Relaxed structures: Ir

Films of Ir were cut with (0001), (11-20) or (10-11) faces. Each has the bulk's composition, and bare surfaces. The in-plane lattice was held at the bulk's, and all atoms relaxed.

Ir (R-3m), relaxed in r2SCAN:
{"group": "R-3m", "cell": {"a": 2.72, "c": 20.005}, "sites": [["Ir", "3a", 0, 0, 0], ["Ir", "6c", 0, 0, 0.2231]]}

Ir (R-3m), relaxed in PBEsol:
{"group": "R-3m", "cell": {"a": 2.71, "c": 19.932}, "sites": [["Ir", "3a", 0, 0, 0], ["Ir", "6c", 0, 0, 0.223]]}

The (0001) surface of Ir (R-3m), 13.3 Å film, relaxed in r2SCAN:
6
Lattice="2.7199 0 0 -1.3599 2.3555 0 0 0 24.042" pbc="T T F"
Ir 0 0 6.543
Ir 1.36 0.785 8.703
Ir 0 1.57 10.899
Ir 1.36 0.785 13.143
Ir 0 1.57 15.339
Ir 0 0 17.499

The (0001) surface of Ir (R-3m), 13.3 Å film, relaxed in PBEsol:
6
Lattice="2.7101 0.0001 0 -1.355 2.3471 0 0 0 24.042" pbc="T T F"
Ir 0 0 6.56
Ir 1.355 0.782 8.714
Ir 0 1.565 10.905
Ir 1.355 0.782 13.137
Ir 0 1.565 15.328
Ir 0 0 17.482

The (11-20) surface of Ir (R-3m), 10.8 Å film, relaxed in r2SCAN:
24
Lattice="6.851 0.0002 0 -1.0799 4.5855 0 0 0 22.4878" pbc="T T F"
Ir 1.961 1.36 6.63
Ir -0.54 2.293 6.65
Ir 3.81 3.225 6.63
Ir 0 0 7.758
Ir 4.362 0.941 7.79
Ir 1.409 3.645 7.79
Ir 1.998 1.262 9.217
Ir -0.54 2.293 9.23
Ir 3.773 3.324 9.217
Ir 0 0 10.579
Ir 4.35 1.006 10.595
Ir 1.421 3.579 10.595
Ir 1.961 1.287 11.892
Ir -0.54 2.293 11.909
Ir 3.81 3.299 11.892
Ir 0 0 13.257
Ir 4.313 1.031 13.271
Ir 1.458 3.555 13.271
Ir 1.949 1.352 14.698
Ir -0.54 2.293 14.729
Ir 3.822 3.234 14.698
Ir 0 0 15.838
Ir 4.35 0.933 15.858
Ir 1.421 3.653 15.858

The (11-20) surface of Ir (R-3m), 10.8 Å film, relaxed in PBEsol:
24
Lattice="6.8259 0.0001 0 -1.076 4.5692 0 0 0 22.4878" pbc="T T F"
Ir 1.952 1.356 6.64
Ir 3.798 3.213 6.64
Ir -0.538 2.285 6.663
Ir 0 0 7.786
Ir 4.344 0.941 7.808
Ir 1.406 3.628 7.808
Ir 1.988 1.261 9.226
Ir -0.538 2.285 9.241
Ir 3.762 3.308 9.226
Ir 0 0 10.578
Ir 4.332 1.004 10.594
Ir 1.418 3.565 10.594
Ir 1.956 1.281 11.894
Ir -0.538 2.285 11.91
Ir 3.794 3.289 11.894
Ir 0 0 13.246
Ir 4.3 1.024 13.262
Ir 1.45 3.546 13.262
Ir 1.944 1.343 14.68
Ir -0.538 2.285 14.702
Ir 3.806 3.226 14.68
Ir 0 0 15.825
Ir 4.336 0.929 15.848
Ir 1.414 3.64 15.848

The (10-11) surface of Ir (R-3m), 11.7 Å film, relaxed in r2SCAN:
15
Lattice="2.7199 0 0 -1.3599 6.7147 0 0 0 23.3648" pbc="T T F"
Ir 0 2.03 6.635
Ir 0 6.457 7.059
Ir 1.36 4.187 7.459
Ir 1.36 1.742 8.863
Ir 1.36 6.149 9.355
Ir 0 3.883 9.836
Ir 0 1.464 11.174
Ir 0 5.888 11.682
Ir 1.36 3.598 12.191
Ir 1.36 1.179 13.529
Ir 1.36 5.628 14.01
Ir 0 3.319 14.502
Ir 0 0.875 15.906
Ir 0 5.319 16.306
Ir 1.36 3.031 16.73

The (10-11) surface of Ir (R-3m), 11.7 Å film, relaxed in PBEsol:
15
Lattice="2.7101 -0.0001 0 -1.3553 6.6902 0 0 0 23.3648" pbc="T T F"
Ir 0 2.026 6.647
Ir 0 6.437 7.077
Ir 1.355 4.17 7.473
Ir 1.355 1.74 8.874
Ir 1.355 6.129 9.363
Ir 0 3.868 9.844
Ir 0 1.46 11.177
Ir 0 5.867 11.682
Ir 1.355 3.583 12.188
Ir 1.355 1.175 13.521
Ir 1.355 5.604 14.002
Ir 0 3.303 14.49
Ir 0 0.873 15.892
Ir 0 5.296 16.288
Ir 1.355 3.017 16.718
